Relaxed structures: TiAl

Films of TiAl with (11-20) faces were cut to different thicknesses. Each has the bulk's composition, and bare surfaces. The in-plane lattice was held at the bulk's, and all atoms relaxed.

The (11-20) surface of TiAl (P-6m2), 4.3 Å film, relaxed in PBEsol (VASP):
6
Lattice="4.6165 0 0 0 4.9294 0 0 0 15.846" pbc="T T F"
Al 0 2.47 6.548
Ti 2.308 0.855 6.616
Ti 2.308 3.23 7.923
Al 0 4.909 7.923
Ti 2.308 0.855 9.23
Al 0 2.47 9.298
